Ga3AlSb3As (R3m)

This crystal was modelled from Ga3AlP3As (R3m; itself made from GaP by substitution) by replacing P by Sb.

How was it computed?
We optimised the atoms and lattice with plane-wave PBEsol in VASP, keeping the symmetry. For comparison we relaxed it with the machine-learned potential MACE-MPA-0.

Computing times, on virtual CPUs of a shared server
Method | k-points | Work | Runs | Total CPU time
PBEsol (VASP) | 7×7×7 to 12×12×12 | 3 cells of 8 atoms, relaxed | 25 | 96 min
LAK (VASP) | 7×7×7 or 10×10×10 | 2 cells of 8 atoms, fixed geometry | 2 | 52 min
MACE-MPA-0 | n/a | 3 cells of 8 atoms, relaxed, some with phonons and elastic constants | 86 | 0.5 min
This crystal was computed as one of a series. A total includes any relaxation, mostly from another method's geometry, and further runs for band edges, spin states, other properties or references, whose cells and meshes can differ.

Where are the atoms?
{"space_group": "R3m (No. 160, hexagonal axes)", "abc_angstrom": [4.261, 4.261, 41.666], "angles": [90, 90, 120], "sites": [["Al", "3a", 0, 0, 0.7536], ["Sb", "3a", 0, 0, 0.0643], ["Sb", "3a", 0, 0, 0.5604], ["Sb", "3a", 0, 0, 0.3123], ["Ga", "3a", 0, 0, 0.0009], ["Ga", "3a", 0, 0, 0.4967], ["Ga", "3a", 0, 0, 0.2489], ["As", "3a", 0, 0, 0.8128]]}

What does the calculation predict?
Property | Method and value
Formation energy (eV/atom) | PBEsol gives −0.148, MACE-MPA-0 gives −0.196
Volume per atom (Å³) | PBEsol gives 27.30, MACE-MPA-0 gives 28.31
Bulk modulus (GPa) | MACE-MPA-0 gives 51

It has no band gap in PBEsol.

What is known of its stability?
At 0 K, MACE-MPA-0 finds no imaginary vibration in a supercell of 32 atoms.